Hf2Ga2Al (Fdd2)

The starting structure is a calculated one, made by putting other elements into a structure from the Materials Project or the Crystallography Open Database and relaxing it with the learned potential PET-OMat.

r2SCAN: meta-GGA DFT (our DFT code), gave the structure
HSE06: hybrid DFT (our DFT code), at the r2SCAN geometry
PBEsol: plane-wave DFT (our DFT code), relaxed for itself

Computing times, on virtual CPUs of a shared AMD EPYC server
Method | k-points | One run
r2SCAN (our DFT code) | 8×8×8 | 3.3 min on 2 CPUs
r2SCAN (VASP) | 8×8×8 | not given
PBEsol (our DFT code) | 8×8×8 | 2.6 min on 1 CPU
r2SCAN+SOC (our DFT code) | 8×8×8 | 2 min on 6 CPUs
mBEEF (VASP) | 8×8×8 | not given
HSE06 (our DFT code) | 8×8×8 | 96 s on 16 CPUs
HSE03 (our DFT code) | 8×8×8 | 95 s on 16 CPUs
One run is the wall time to compute the 10-atom cell from scratch, at fixed geometry with those k-points, plus any analysis of its bands, orbitals and charges, which differs between methods.

HSE06 tends to make a metal's bands too wide and its moments too large, so a GGA is often nearer to measurement. The density of states is a broadened average over interpolated bands, and can be 20% or more from the value at the Fermi level itself.

The crystal is orthorhombic (Fdd2). Its primitive cell in JSON:
{"lattice_angstrom": [[0.0, 6.9546, -2.6896], [-4.6702, 0.0, -2.6896], [-4.6702, 6.9546, 0.0]], "species": ["Al", "Al", "Ga", "Ga", "Ga", "Ga", "Hf", "Hf", "Hf", "Hf"], "fractional": [[0.1593, 0.1593, 0.8407], [0.4093, 0.4093, 0.0907], [0.5602, 0.4623, 0.6792], [0.4623, 0.5602, 0.2983], [0.9517, 0.5708, 0.7877], [0.5708, 0.9517, 0.6898], [0.1229, 0.8739, 0.2735], [0.8739, 0.1229, 0.7298], [0.5202, 0.9765, 0.3761], [0.9765, 0.5202, 0.1271]]}

Property | r2SCAN | HSE06 | PBEsol
Formation energy (eV/atom) | −0.568 | n/a | −0.543
Volume per atom (Å³) | 17.47 | n/a | 17.21
Bulk modulus (GPa) | n/a | n/a | 129
Density of states at E_F (states/eV per atom) | 0.47 | 0.40 | 0.51
Shear modulus (GPa) | n/a | n/a | 77

It has no band gap in r2SCAN, and the states at the Fermi level are mainly Hf d. It has none in HSE06 or HSE03 either.

At 0 K, PBEsol finds no imaginary vibration at the zone centre.